Relaxed structures: Fe2Co3Pt

A uniaxial stress strained Fe2Co3Pt along [001]. Positive strain is tensile. The atoms and the rest of the lattice relaxed, so that the only stress is the imposed one.

Fe2Co3Pt (Cmmm), -1% uniaxial strain along [001], spin-polarized, relaxed in PBEsol (Quantum ESPRESSO):
{"group": "Cmmm", "cell": {"a": 4.12, "b": 12.215, "c": 2.778}, "sites": [["Co", "2d", 0, 0, 0.5], ["Co", "4j", 0, 0.322, 0.5], ["Fe", "4i", 0, 0.1633, 0], ["Pt", "2b", 0, 0.5, 0]]}

Fe2Co3Pt (Cmmm), -2% uniaxial strain along [001], spin-polarized, relaxed in PBEsol (Quantum ESPRESSO):
{"group": "Cmmm", "cell": {"a": 4.136, "b": 12.262, "c": 2.75}, "sites": [["Co", "2d", 0, 0, 0.5], ["Co", "4j", 0, 0.3219, 0.5], ["Fe", "4i", 0, 0.1632, 0], ["Pt", "2b", 0, 0.5, 0]]}

Fe2Co3Pt (Cmmm), -3% uniaxial strain along [001], spin-polarized, relaxed in PBEsol (Quantum ESPRESSO):
{"group": "Cmmm", "cell": {"a": 4.152, "b": 12.311, "c": 2.722}, "sites": [["Co", "2d", 0, 0, 0.5], ["Co", "4j", 0, 0.3217, 0.5], ["Fe", "4i", 0, 0.1631, 0], ["Pt", "2b", 0, 0.5, 0]]}

Fe2Co3Pt (Cmmm), -3% uniaxial strain along [001], other dimensions held, spin-polarized, relaxed in PBEsol (Quantum ESPRESSO):
{"group": "Cmmm", "cell": {"a": 4.104, "b": 12.166, "c": 2.722}, "sites": [["Co", "2d", 0, 0, 0.5], ["Co", "4j", 0, 0.3216, 0.5], ["Fe", "4i", 0, 0.1629, 0], ["Pt", "2b", 0, 0.5, 0]]}
